Computed properties of In2GaAl2Sb5 (I-4m2)

This crystal was built from In2GaAl2P5 (I-4m2; itself made from InP by substitution) by replacing P by Sb.

How was it computed?
The geometry is from r2SCAN (our DFT code, 500 eV cutoff) under symmetry constraints. Single-point runs followed with the hybrid HSE06 (VASP).

Computing times, on virtual CPUs of a shared AMD EPYC server
Method | k-points | One run
r2SCAN (our DFT code) | 6×6×6 | 95 s on 1 CPU
r2SCAN+D3(BJ) (our DFT code) | 6×6×6 | 49 s on 1 CPU
mTASK (VASP) | 6×6×6 | not given
HSE06 (VASP) | 3×3×3 | not given
DD-r2SCANH+SOC (our DFT code) | 3×3×3 | 1.9 min on 8 CPUs
One run is the wall time to compute the 10-atom cell from scratch, at fixed geometry with those k-points, plus any analysis of its bands, orbitals and charges, which differs between methods. One run of DD-r2SCANH+SOC (our DFT code) leaves out the run for its permittivity.

Spin-orbit coupling is left out of the properties listed below, though the crystal holds Sb. For the thermal conductivity, force constants were fitted to randomly displaced supercells, with k-meshes of their own, for the phonons' Boltzmann equation with three-phonon, four-phonon and isotope scattering. The crystal is perfect, ordered and at its 0 K volume, and conduction and scattering by electrons are left out. With r2SCAN or PBEsol, half of about 90 measured crystals came within a fifth and nine in ten within a factor of 2, not counting the softest and most anharmonic, for which no value is given. A random alloy can conduct several times less than an ordered one, and tens of times less if its masses differ widely. A learned potential lacks long-range dipole forces, and is typically 10 to 25% from DFT.

Where are the atoms?
data_In2GaAl2Sb5
_symmetry_space_group_name_H-M 'I-4m2'
_symmetry_Int_Tables_number 119
_cell_length_a 4.466
_cell_length_b 4.466
_cell_length_c 31.617
_cell_angle_alpha 90
_cell_angle_beta 90
_cell_angle_gamma 90
loop_
_atom_site_label
_atom_site_fract_x
_atom_site_fract_y
_atom_site_fract_z
Al1 0 0 0.2022
Sb1 0 0.5 0.155
Sb2 0.5 0 0.047
Sb3 0.5 0 0.25
Ga1 0 0 0
In1 0 0 0.3991

What does the calculation predict?
Band gap (eV): r2SCAN gives 0.68, HSE06 gives 0.97
Formation energy (eV/atom): r2SCAN gives −0.238
Volume per atom (Å³): r2SCAN gives 31.53
Mean lattice thermal conductivity at 300 K (W/(m K)): r2SCAN gives 13.7

In r2SCAN the gap is direct; the valence edge is mainly Sb p. AM05 in the program VASP disagrees on the band gap, giving 0.24 eV. Local-orbital PBEsol in the program SIESTA disagrees on the band gap, giving 0.28 eV.

What is known of its stability?
At 0 K, r2SCAN finds no imaginary vibration at the zone centre.